Relaxed structures: HfZrSe2Te2

One point defect at a time was put into HfZrSe2Te2: Te-on-Se antisite (next to 3 Hf); Zr vacancy; Hf-on-Zr antisite. The perfect cell has 48 atoms. Its lattice was held, and the atoms relaxed.

HfZrSe2Te2 (P-3m1), relaxed in r2SCAN+D3(BJ):
{"group": "P-3m1", "cell": {"a": 3.874, "c": 26.025}, "sites": [["Hf", "2c", 0, 0, 0.1344], ["Se", "2d", "1/3", "2/3", 0.1904], ["Se", "2d", "1/3", "2/3", 0.4416], ["Te", "2d", "1/3", "2/3", 0.6865], ["Te", "2d", "1/3", "2/3", 0.9356], ["Zr", "2c", 0, 0, 0.385]]}

HfZrSe2Te2 (P-3m1), relaxed in rVV10:
{"group": "P-3m1", "cell": {"a": 3.908, "c": 26.08}, "sites": [["Hf", "2c", 0, 0, 0.1345], ["Se", "2d", "1/3", "2/3", 0.1916], ["Se", "2d", "1/3", "2/3", 0.4426], ["Te", "2d", "1/3", "2/3", 0.6878], ["Te", "2d", "1/3", "2/3", 0.9369], ["Zr", "2c", 0, 0, 0.385]]}

A neutral Te-on-Se antisite (next to 3 Hf) in HfZrSe2Te2 (P-3m1), 48-atom cell, relaxed in r2SCAN+D3(BJ):
{"group": "P3m1", "cell": {"a": 7.749, "c": 26.025}, "sites": [["Hf", "1a", 0, 0, 0.135], ["Hf", "1a", 0, 0, 0.8676], ["Hf", "3d", 0.0001, 0.5, 0.135], ["Hf", "3d", 0.5027, 0.0055, 0.8683], ["Se", "1b", "1/3", "2/3", 0.5575], ["Se", "1c", "2/3", "1/3", 0.191], ["Se", "1c", "2/3", "1/3", 0.441], ["Se", "3d", 0.1666, 0.3332, 0.1909], ["Se", "3d", 0.1667, 0.3334, 0.441], ["Se", "3d", 0.3328, 0.1664, 0.8116], ["Se", "3d", 0.3351, 0.1676, 0.5569], ["Te", "1b", "1/3", "2/3", 0.0651], ["Te", "1b", "1/3", "2/3", 0.313], ["Te", "1b", "1/3", "2/3", 0.8011], ["Te", "1c", "2/3", "1/3", 0.6857], ["Te", "1c", "2/3", "1/3", 0.9389], ["Te", "3d", 0.1652, 0.3305, 0.6849], ["Te", "3d", 0.1672, 0.3344, 0.9374], ["Te", "3d", 0.3333, 0.1666, 0.313], ["Te", "3d", 0.3333, 0.1667, 0.065], ["Zr", "1a", 0, 0, 0.3844], ["Zr", "1a", 0, 0, 0.6124], ["Zr", "3d", 0, 0.5, 0.3844], ["Zr", "3d", 0.0002, 0.5001, 0.6141]]}

A neutral Te-on-Se antisite (next to 3 Hf) in HfZrSe2Te2 (P-3m1), 48-atom cell, relaxed in rVV10:
{"group": "P3m1", "cell": {"a": 7.815, "c": 26.08}, "sites": [["Hf", "1c", "2/3", "1/3", 0.1352], ["Hf", "1c", "2/3", "1/3", 0.8673], ["Hf", "3d", 0.1666, 0.3332, 0.1352], ["Hf", "3d", 0.1695, 0.339, 0.8682], ["Se", "1a", 0, 0, 0.5564], ["Se", "1b", "1/3", "2/3", 0.1923], ["Se", "1b", "1/3", "2/3", 0.442], ["Se", "3d", 0.002, 0.501, 0.5557], ["Se", "3d", 0.3333, 0.1666, 0.4421], ["Se", "3d", 0.3334, 0.1667, 0.1923], ["Se", "3d", 0.5002, 0.0004, 0.8103], ["Te", "1a", 0, 0, 0.0638], ["Te", "1a", 0, 0, 0.3117], ["Te", "1a", 0, 0, 0.8001], ["Te", "1b", "1/3", "2/3", 0.687], ["Te", "1b", "1/3", "2/3", 0.9402], ["Te", "3d", 0.3324, 0.1662, 0.9387], ["Te", "3d", 0.3367, 0.1683, 0.686], ["Te", "3d", 0.5, 0, 0.3118], ["Te", "3d", 0.5, 0.0001, 0.0638], ["Zr", "1c", "2/3", "1/3", 0.3845], ["Zr", "1c", "2/3", "1/3", 0.612], ["Zr", "3d", 0.1665, 0.3331, 0.614], ["Zr", "3d", 0.1667, 0.3333, 0.3845]]}

A neutral Zr vacancy in HfZrSe2Te2 (P-3m1), 48-atom cell, relaxed in r2SCAN+D3(BJ) (doubtful: the cell, or its vacuum, may be too small for this result):
{"group": "P3m1", "cell": {"a": 7.749, "c": 26.025}, "sites": [["Hf", "1a", 0, 0, 0.1355], ["Hf", "1a", 0, 0, 0.8683], ["Hf", "3d", 0, 0.5, 0.1355], ["Hf", "3d", 0.5004, 0.0008, 0.8692], ["Se", "1b", "1/3", "2/3", 0.5522], ["Se", "1b", "1/3", "2/3", 0.8148], ["Se", "1c", "2/3", "1/3", 0.1913], ["Se", "1c", "2/3", "1/3", 0.4409], ["Se", "3d", 0.1663, 0.3327, 0.4404], ["Se", "3d", 0.1667, 0.3334, 0.1914], ["Se", "3d", 0.316, 0.158, 0.5588], ["Se", "3d", 0.3341, 0.167, 0.8126], ["Te", "1b", "1/3", "2/3", 0.0655], ["Te", "1b", "1/3", "2/3", 0.3129], ["Te", "1c", "2/3", "1/3", 0.6814], ["Te", "1c", "2/3", "1/3", 0.9393], ["Te", "3d", 0.1661, 0.3322, 0.9388], ["Te", "3d", 0.2014, 0.4028, 0.6864], ["Te", "3d", 0.3332, 0.1666, 0.0656], ["Te", "3d", 0.3337, 0.1668, 0.3126], ["Zr", "1a", 0, 0, 0.3842], ["Zr", "3d", 0.5003, 0.0005, 0.3845], ["Zr", "3d", 0.5059, 0.0117, 0.6038]]}

A neutral Zr vacancy in HfZrSe2Te2 (P-3m1), 48-atom cell, relaxed in rVV10 (doubtful: the cell, or its vacuum, may be too small for this result):
{"group": "P3m1", "cell": {"a": 7.815, "c": 26.08}, "sites": [["Hf", "1b", "1/3", "2/3", 0.1357], ["Hf", "1b", "1/3", "2/3", 0.8671], ["Hf", "3d", 0.3324, 0.1662, 0.8681], ["Hf", "3d", 0.3334, 0.1667, 0.1356], ["Se", "1a", 0, 0, 0.1926], ["Se", "1a", 0, 0, 0.4425], ["Se", "1c", "2/3", "1/3", 0.5518], ["Se", "1c", "2/3", "1/3", 0.813], ["Se", "3d", 0.0008, 0.5004, 0.4419], ["Se", "3d", 0.1662, 0.3325, 0.8104], ["Se", "3d", 0.1755, 0.351, 0.5585], ["Se", "3d", 0.5001, 0.0002, 0.1926], ["Te", "1a", 0, 0, 0.6835], ["Te", "1a", 0, 0, 0.9397], ["Te", "1c", "2/3", "1/3", 0.0641], ["Te", "1c", "2/3", "1/3", 0.3122], ["Te", "3d", 0.0014, 0.5007, 0.9392], ["Te", "3d", 0.1665, 0.3329, 0.3119], ["Te", "3d", 0.1667, 0.3335, 0.0642], ["Te", "3d", 0.5304, 0.0608, 0.6873], ["Zr", "1b", "1/3", "2/3", 0.3847], ["Zr", "3d", 0.3224, 0.1612, 0.6047], ["Zr", "3d", 0.3327, 0.1663, 0.3851]]}

A neutral Hf-on-Zr antisite in HfZrSe2Te2 (P-3m1), 48-atom cell, relaxed in r2SCAN+D3(BJ):
{"group": "P3m1", "cell": {"a": 7.749, "c": 26.025}, "sites": [["Hf", "1a", 0, 0, 0.1343], ["Hf", "1a", 0, 0, 0.6157], ["Hf", "1a", 0, 0, 0.8656], ["Hf", "3d", 0, 0.5, 0.1343], ["Hf", "3d", 0, 0.5, 0.8656], ["Se", "1b", "1/3", "2/3", 0.5583], ["Se", "1b", "1/3", "2/3", 0.8096], ["Se", "1c", "2/3", "1/3", 0.1903], ["Se", "1c", "2/3", "1/3", 0.4416], ["Se", "3d", 0.1667, 0.3333, 0.4415], ["Se", "3d", 0.1667, 0.3333, 0.1904], ["Se", "3d", 0.3292, 0.1646, 0.5589], ["Se", "3d", 0.3334, 0.1667, 0.8096], ["Te", "1b", "1/3", "2/3", 0.0643], ["Te", "1b", "1/3", "2/3", 0.3134], ["Te", "1c", "2/3", "1/3", 0.6864], ["Te", "1c", "2/3", "1/3", 0.9356], ["Te", "3d", 0.1661, 0.3322, 0.6863], ["Te", "3d", 0.1667, 0.3333, 0.9356], ["Te", "3d", 0.3333, 0.1667, 0.0643], ["Te", "3d", 0.3334, 0.1667, 0.3134], ["Zr", "1a", 0, 0, 0.3849], ["Zr", "3d", 0.0003, 0.5001, 0.6151], ["Zr", "3d", 0.5, 0, 0.3849]]}

A neutral Hf-on-Zr antisite in HfZrSe2Te2 (P-3m1), 48-atom cell, relaxed in rVV10:
{"group": "P3m1", "cell": {"a": 7.815, "c": 26.08}, "sites": [["Hf", "1b", "1/3", "2/3", 0.1345], ["Hf", "1b", "1/3", "2/3", 0.6154], ["Hf", "1b", "1/3", "2/3", 0.8654], ["Hf", "3d", 0.3333, 0.1667, 0.8654], ["Hf", "3d", "1/3", "1/6", 0.1345], ["Se", "1a", 0, 0, 0.1916], ["Se", "1a", 0, 0, 0.4427], ["Se", "1c", "2/3", "1/3", 0.5572], ["Se", "1c", "2/3", "1/3", 0.8083], ["Se", "3d", 0, 0.5, 0.4427], ["Se", "3d", 0.1667, 0.3333, 0.8083], ["Se", "3d", 0.1685, 0.337, 0.5578], ["Se", "3d", 0.5, 0, 0.1916], ["Te", "1a", 0, 0, 0.6876], ["Te", "1a", 0, 0, 0.9369], ["Te", "1c", "2/3", "1/3", 0.0631], ["Te", "1c", "2/3", "1/3", 0.3122], ["Te", "3d", 0.001, 0.5005, 0.6876], ["Te", "3d", 0.1667, 0.3333, 0.3122], ["Te", "3d", 0.1667, 0.3333, 0.0631], ["Te", "3d", 0.5, 0, 0.9369], ["Zr", "1b", "1/3", "2/3", 0.385], ["Zr", "3d", 0.3333, 0.1667, 0.385], ["Zr", "3d", 0.3336, 0.1668, 0.615]]}
